Computed properties of SrBiAs (Cmcm)

The starting structure is a calculated one from the Alexandria database (agm005704383).

How was it computed?
Our DFT code relaxed the cell in r2SCAN, with our DFT code's soft PAW datasets, plane waves to 500 eV, Gaussian smearing of 0.1 eV. That geometry also served for r2SCAN+D3(BJ)+SOC (our DFT code). A copy was also relaxed with PBEsol (our DFT code) and the machine-learned potential MACE-MPA-0.

Computing times, on virtual CPUs of a shared AMD EPYC server
Method | k-points | One run
r2SCAN (our DFT code) | 8×8×8 | 2.6 min on 1 CPU
r2SCAN (GPAW) | 8×8×8 | not given
PBEsol (our DFT code) | 8×8×8 | 72 s on 1 CPU
r2SCAN+D3(BJ)+SOC (our DFT code) | 8×8×8 | 3.2 min on 2 CPUs
HSE06 (our DFT code) | 8×8×8 | 2.4 min on 12 CPUs
HSE12 (our DFT code) | 8×8×8 | 2.3 min on 12 CPUs
MACE-MPA-0 | n/a | under 1 s on 1 CPU
One run is the wall time to compute the 6-atom cell from scratch, at fixed geometry with those k-points, plus any analysis of its bands, orbitals and charges, which differs between methods.

The density of states is a broadened average over interpolated bands, and can be 20% or more from the value at the Fermi level itself.

Where are the atoms?
The crystal is orthorhombic, Cmcm (No. 63), with a = 4.528 Å, b = 18.489 Å, c = 4.410 Å. Its sites are As 4c (0, 0.5357, 1/4); Sr 4c (0, 0.0955, 3/4); Bi 4c (0, 0.2519, 1/4).

What is known of its stability?
At 0 K, PBEsol finds it unstable, with imaginary vibration at the zone centre (down to 54i cm⁻¹).

What does the calculation predict?
Property | r2SCAN | PBEsol | r2SCAN+D3(BJ)+SOC | MACE-MPA-0
Formation energy (eV/atom) | −0.813 | −0.706 | n/a | −0.680
Volume per atom (Å³) | 30.77 | 29.37 | n/a | 30.90
Bulk modulus (GPa) | n/a | n/a | n/a | 34
Density of states at E_F (states/eV per atom) | 0.32 | 0.37 | 0.23 | n/a

It has no band gap in r2SCAN, and the states at the Fermi level are mainly Bi p and As p. It has none in HSE06 or HSE12 either. With 11×10×10 k-points in place of 8×8×8, r2SCAN gives a density of states at E_F of 0.39 states/eV per atom.